La3LuS4 (Cmmm)

This crystal was modelled from La3YS4 (Cmmm) by replacing Y by Lu.

Our DFT code relaxed the cell in r2SCAN, with our DFT code's soft PAW datasets, plane waves to 500 eV, Gaussian smearing of 0.1 eV. A copy was also relaxed with PBEsol (our DFT code).

Computing times, on virtual CPUs of a shared AMD EPYC server
Method | k-points | One run
r2SCAN (our DFT code) | 6×6×10 | 90 s on 1 CPU
PBEsol (our DFT code) | 6×6×10 | 55 s on 1 CPU
MS-B86bl (VASP) | 6×6×10 | not given
r2SCAN+SOC (our DFT code) | 6×6×10 | 97 s on 2 CPUs
HSE06 (our DFT code) | 5×5×8 | 52 s on 6 CPUs
One run is the wall time to compute the 8-atom cell from scratch, at fixed geometry with those k-points, plus any analysis of its bands, orbitals and charges, which differs between methods.

The formation energy's elemental references include the S8 molecule. The resistivity is only the part that phonons cause in a perfect, ordered crystal, by the Boltzmann equation with harmonic phonons and no thermal expansion. In tests, half of 74 compounds measured 1.1 to 2 times r2SCAN's value, or 1.2 to 2.1 times PBEsol's, in part from their defects. A quarter measured more, carbides often several times as much, and a few about a third less than was computed. The mean over directions is the inverse of the mean conductivity, and is near a polycrystal's value.

The crystal is orthorhombic (Cmmm). Its primitive cell in POSCAR format:
La3LuS4
1.0
4.1154 -5.7624 0
4.1154 5.7624 0
0 0 4.0414
S Lu La
4 1 3
Direct
0.2726 0.2726 0.5
0.7274 0.7274 0.5
0.7377 0.2623 0
0.2623 0.7377 0
0.5 0.5 0
0 0 0
0 0.5 0.5
0.5 0 0.5

At 0 K, r2SCAN finds no imaginary vibration in a supercell of 96 atoms, though the machine-learned potential PET-OMAD-S finds almost no stiffness against one strain.

Property | r2SCAN | PBEsol
Formation energy (eV/atom) | −2.351 | −2.167
Volume per atom (Å³) | 23.96 | 23.00
Resistivity from phonons at 300 K (mean over directions), in μΩ cm | 27.5 | 19.0
Bulk modulus (GPa) | n/a | 94

It has no band gap in r2SCAN. It has none in HSE06 either. PBEsol in the program GPAW has no result, as it didn't converge within the allowed steps.